Relaxed structures: Sc4InN5

A uniaxial stress strained Sc4InN5 along [001]. Positive strain is tensile. Indices refer to the conventional cell of the ordered crystal (Immm). On the cubic axes of the simpler crystal in which Sc and In aren't told apart, [001] is of the type <110>. The atoms and the rest of the lattice relaxed, so that the only stress is the imposed one.

Sc4InN5 (Immm), -1.2% uniaxial strain along [001], relaxed in r2SCAN (VASP):
{"group": "Immm", "cell": {"a": 3.223, "b": 4.56, "c": 15.835}, "sites": [["In", "2a", 0, 0, 0], ["N", "2d", 0, 0.5, 0], ["N", "4j", 0, 0.5, 0.199], ["N", "4j", 0, 0.5, 0.3952], ["Sc", "4i", 0, 0, 0.2003], ["Sc", "4i", 0, 0, 0.3993]]}

Sc4InN5 (Immm), -1.2% uniaxial strain along [001], relaxed in PBEsol (Quantum ESPRESSO):
{"group": "Immm", "cell": {"a": 3.198, "b": 4.519, "c": 15.697}, "sites": [["In", "2a", 0, 0, 0], ["N", "2d", 0, 0.5, 0], ["N", "4j", 0, 0.5, 0.1988], ["N", "4j", 0, 0.5, 0.3944], ["Sc", "4i", 0, 0, 0.2004], ["Sc", "4i", 0, 0, 0.3992]]}

Sc4InN5 (Immm), -1.2% uniaxial strain along [001], relaxed in LDA (VASP):
{"group": "Immm", "cell": {"a": 3.178, "b": 4.487, "c": 15.588}, "sites": [["In", "2a", 0, 0, 0], ["N", "2d", 0, 0.5, 0], ["N", "4j", 0, 0.5, 0.1988], ["N", "4j", 0, 0.5, 0.3944], ["Sc", "4i", 0, 0, 0.2004], ["Sc", "4i", 0, 0, 0.3992]]}

Sc4InN5 (Immm), +1.2% uniaxial strain along [001], relaxed in r2SCAN (VASP):
{"group": "Immm", "cell": {"a": 3.215, "b": 4.527, "c": 16.22}, "sites": [["In", "2a", 0, 0, 0], ["N", "2d", 0, 0.5, 0], ["N", "4j", 0, 0.5, 0.199], ["N", "4j", 0, 0.5, 0.3948], ["Sc", "4i", 0, 0, 0.2004], ["Sc", "4i", 0, 0, 0.3991]]}

Sc4InN5 (Immm), +1.2% uniaxial strain along [001], relaxed in PBEsol (Quantum ESPRESSO):
{"group": "Immm", "cell": {"a": 3.188, "b": 4.488, "c": 16.078}, "sites": [["In", "2a", 0, 0, 0], ["N", "2d", 0, 0.5, 0], ["N", "4j", 0, 0.5, 0.1988], ["N", "4j", 0, 0.5, 0.394], ["Sc", "4i", 0, 0, 0.2005], ["Sc", "4i", 0, 0, 0.3989]]}

Sc4InN5 (Immm), +1.2% uniaxial strain along [001], relaxed in LDA (VASP):
{"group": "Immm", "cell": {"a": 3.166, "b": 4.458, "c": 15.966}, "sites": [["In", "2a", 0, 0, 0], ["N", "2d", 0, 0.5, 0], ["N", "4j", 0, 0.5, 0.1988], ["N", "4j", 0, 0.5, 0.394], ["Sc", "4i", 0, 0, 0.2005], ["Sc", "4i", 0, 0, 0.3989]]}

Sc4InN5 (Immm), +2.4% uniaxial strain along [001], relaxed in r2SCAN (VASP):
{"group": "Immm", "cell": {"a": 3.212, "b": 4.51, "c": 16.412}, "sites": [["In", "2a", 0, 0, 0], ["N", "2d", 0, 0.5, 0], ["N", "4j", 0, 0.5, 0.199], ["N", "4j", 0, 0.5, 0.3946], ["Sc", "4i", 0, 0, 0.2005], ["Sc", "4i", 0, 0, 0.3989]]}

Sc4InN5 (Immm), +2.4% uniaxial strain along [001], relaxed in PBEsol (Quantum ESPRESSO):
{"group": "Immm", "cell": {"a": 3.184, "b": 4.472, "c": 16.269}, "sites": [["In", "2a", 0, 0, 0], ["N", "2d", 0, 0.5, 0], ["N", "4j", 0, 0.5, 0.1989], ["N", "4j", 0, 0.5, 0.3938], ["Sc", "4i", 0, 0, 0.2006], ["Sc", "4i", 0, 0, 0.3987]]}

Sc4InN5 (Immm), +2.4% uniaxial strain along [001], relaxed in LDA (VASP):
{"group": "Immm", "cell": {"a": 3.161, "b": 4.443, "c": 16.155}, "sites": [["In", "2a", 0, 0, 0], ["N", "2d", 0, 0.5, 0], ["N", "4j", 0, 0.5, 0.1988], ["N", "4j", 0, 0.5, 0.3938], ["Sc", "4i", 0, 0, 0.2006], ["Sc", "4i", 0, 0, 0.3987]]}

Sc4InN5 (Immm), +2.4% uniaxial strain along [001], other dimensions held, relaxed in r2SCAN (VASP):
{"group": "Immm", "cell": {"a": 3.219, "b": 4.544, "c": 16.412}, "sites": [["In", "2a", 0, 0, 0], ["N", "2d", 0, 0.5, 0], ["N", "4j", 0, 0.5, 0.199], ["N", "4j", 0, 0.5, 0.3947], ["Sc", "4i", 0, 0, 0.2004], ["Sc", "4i", 0, 0, 0.3989]]}

Sc4InN5 (Immm), +2.4% uniaxial strain along [001], other dimensions held, relaxed in PBEsol (Quantum ESPRESSO):
{"group": "Immm", "cell": {"a": 3.193, "b": 4.504, "c": 16.269}, "sites": [["In", "2a", 0, 0, 0], ["N", "2d", 0, 0.5, 0], ["N", "4j", 0, 0.5, 0.1989], ["N", "4j", 0, 0.5, 0.3939], ["Sc", "4i", 0, 0, 0.2005], ["Sc", "4i", 0, 0, 0.3987]]}

Sc4InN5 (Immm), +2.4% uniaxial strain along [001], other dimensions held, relaxed in LDA (VASP):
{"group": "Immm", "cell": {"a": 3.172, "b": 4.472, "c": 16.155}, "sites": [["In", "2a", 0, 0, 0], ["N", "2d", 0, 0.5, 0], ["N", "4j", 0, 0.5, 0.1988], ["N", "4j", 0, 0.5, 0.3939], ["Sc", "4i", 0, 0, 0.2005], ["Sc", "4i", 0, 0, 0.3988]]}
